Relaxed structures: Ti2Pd3

In Ti2Pd3, one Ti atom in 12 was replaced by Ag, Cd or In. All runs used one cell of 30 atoms, in which the atoms and the lattice relaxed.

Ti2Pd3 (C2/m), relaxed in PBEsol:
{"group": "C2/m", "cell": {"a": 4.683, "b": 14.105, "c": 4.563, "beta": 90.35}, "sites": [["Pd", "4i", 0.201, 0.5, 0.7518], ["Pd", "8j", 0.2101, 0.3045, 0.7499], ["Ti", "8j", 0.2246, 0.1078, 0.7498]]}

Ti2Pd3 (C2/m), relaxed in HSE06:
{"group": "C2/m", "cell": {"a": 4.65, "b": 14.367, "c": 4.601, "beta": 92.3}, "sites": [["Pd", "4i", 0.2097, 0.5, 0.7704], ["Pd", "8j", 0.2297, 0.3061, 0.7502], ["Ti", "8j", 0.237, 0.1084, 0.748]]}

Ag substituting for Ti in Ti2Pd3 (C2/m), 1 in 12, relaxed in PBEsol:
30
Lattice="0.003 4.682 4.616 -7.0903 -2.2898 4.5582 7.0909 -2.2843 4.5618" pbc="T T T"
Pd -0.015 1.328 3.248
Pd -4.322 -0.955 3.408
Ti -1.534 -1.04 3.447
Pd 4.329 -0.97 3.422
Ti 1.545 -0.984 3.5
Pd -0.021 -1.423 5.732
Pd -2.776 -1.264 5.708
Pd 2.837 -1.348 5.725
Ti -5.526 -1.209 5.679
Ti 5.532 -1.221 5.708
Pd -4.341 1.043 5.72
Ag 1.374 1.035 5.725
Ti -1.404 1.116 5.731
Pd 4.359 1.061 5.735
Pd -0.032 3.527 5.806
Ti 1.529 -0.931 7.939
Pd 0.011 -3.249 8.02
Ti -1.543 -0.993 7.99
Pd -4.29 -0.936 7.959
Pd 4.337 -0.941 8.045
Ti -5.554 1.288 8.046
Ti 5.563 1.317 8.018
Pd -2.779 1.393 7.984
Pd 2.795 1.411 8.071
Pd -0.021 1.402 8.174
Pd 0.006 -1.239 10.23
Pd 4.341 1.032 10.311
Pd -4.328 1.123 10.323
Ti -1.57 1.137 10.304
Ti 1.553 1.108 10.334

Cd substituting for Ti in Ti2Pd3 (C2/m), 1 in 12, relaxed in PBEsol:
30
Lattice="-0.0019 4.6824 4.6226 -7.0945 -2.2958 4.5784 7.0968 -2.3021 4.579" pbc="T T T"
Pd -0.02 1.324 3.266
Pd -4.326 -0.975 3.426
Pd 4.328 -0.988 3.44
Ti -1.531 -1.047 3.457
Ti 1.55 -1.034 3.475
Pd 2.823 -1.361 5.743
Pd -2.759 -1.261 5.72
Ti -5.538 -1.211 5.698
Ti 5.532 -1.23 5.726
Pd -4.331 1.044 5.742
Ti -1.48 1.114 5.749
Cd 1.42 1.057 5.741
Pd 4.356 1.056 5.748
Pd -0.013 -1.419 5.751
Pd -0.038 3.53 5.802
Pd -4.291 -0.953 7.961
Ti -1.548 -1.012 8.02
Ti 1.53 -0.986 7.998
Ti 5.559 1.297 8.039
Pd -2.778 1.379 8.02
Pd 0.008 -3.262 8.056
Pd 4.334 -0.966 8.056
Ti -5.562 1.28 8.063
Pd 2.802 1.381 8.115
Pd -0.024 1.38 8.198
Pd 0.004 -1.265 10.272
Pd -4.318 1.147 10.348
Ti -1.566 1.129 10.344
Pd 4.342 1.027 10.353
Ti 1.543 1.092 10.374

In substituting for Ti in Ti2Pd3 (C2/m), 1 in 12, relaxed in PBEsol:
30
Lattice="-0.0008 4.6861 4.6168 -7.087 -2.313 4.5866 7.0865 -2.3141 4.5854" pbc="T T T"
Pd -0.018 1.337 3.288
Pd -4.321 -0.982 3.432
Pd 4.319 -0.988 3.446
Ti -1.541 -1.053 3.458
Ti 1.544 -1.045 3.466
Pd 2.817 -1.379 5.749
Pd -2.757 -1.285 5.726
Ti 5.535 -1.252 5.731
Ti -5.54 -1.23 5.7
Pd -4.32 1.03 5.746
In 1.452 1.047 5.745
Pd 4.345 1.042 5.75
Pd -0.011 -1.425 5.752
Ti -1.499 1.096 5.753
Pd -0.035 3.483 5.8
Pd -4.288 -0.962 7.964
Ti -1.552 -1.03 8.034
Ti 1.521 -1.012 8.02
Ti 5.549 1.295 8.04
Pd -2.772 1.372 8.028
Pd 0.003 -3.261 8.054
Pd 4.327 -0.974 8.058
Ti -5.559 1.281 8.058
Pd 2.801 1.376 8.12
Pd -0.022 1.389 8.185
Pd -0.001 -1.306 10.292
Pd -4.309 1.126 10.349
Ti -1.555 1.112 10.35
Pd 4.334 1.012 10.356
Ti 1.535 1.07 10.381
